LaY3In4S12 (Pm)

LaY3In4S12 was derived from YInO3 (Pnma) by replacing O by S, then replacing 25% of the Y by La in an ordered pattern.

Method
The DFT code relaxed the cell in r2SCAN, with the DFT code's soft PAW datasets, plane waves to 500 eV, Gaussian smearing of 0.02 eV. That geometry also served for the hybrid HSE06. A copy was also relaxed with PBEsol.

Computing times, on virtual CPUs of a shared AMD EPYC server
Method | k-points | One run
r2SCAN | 3×2×4 | 90 s on 1 CPU
PBEsol | 3×2×4 | 48 s on 1 CPU
r2SCAN+SOC | 3×2×4 | 63 s on 4 CPUs
HSE06 | 2×1×2 | 61 s on 1 CPU
One run is the wall time to compute the 20-atom cell from scratch, at fixed geometry with those k-points, plus any analysis of its bands, orbitals and charges, which differs between methods.

The formation energy's elemental references include the S8 molecule.

Structure
data_LaY3In4S12
_symmetry_space_group_name_H-M 'Pm'
_symmetry_Int_Tables_number 6
_cell_length_a 6.526
_cell_length_b 9.642
_cell_length_c 7.142
_cell_angle_alpha 90
_cell_angle_beta 90.19
_cell_angle_gamma 90
loop_
_atom_site_label
_atom_site_fract_x
_atom_site_fract_y
_atom_site_fract_z
S1 0.6551 0.5 0.46
S2 0.3456 0 0.5548
S3 0.156 0 0.0587
S4 0.8662 0.5 0.9459
S5 0.6782 0.1778 0.1771
S6 0.3179 0.3176 0.8105
S7 0.1693 0.3152 0.3267
S8 0.8174 0.1741 0.6815
La1 0.4589 0.5 0.1028
Y1 0.541 0 0.8954
Y2 0.9595 0 0.4001
Y3 0.0467 0.5 0.602
In1 0.0024 0.2469 0.9978
In2 0.5002 0.2473 0.4966

Stability
At 0 K, r2SCAN finds it unstable, with imaginary vibration at the zone centre (down to 30i cm⁻¹).

Properties
Band gap (eV): r2SCAN gives 2.05, HSE06 gives 2.52, PBEsol gives 1.61
Formation energy (eV/atom): r2SCAN gives −1.585, PBEsol gives −1.351
Volume per atom (Å³): r2SCAN gives 22.47, PBEsol gives 21.73
Harmonic-mean electron mass (m_e): r2SCAN gives 0.784, PBEsol gives 0.644

In r2SCAN the gap is direct; the valence edge is mainly S p; the conduction edge is mainly In s and S p.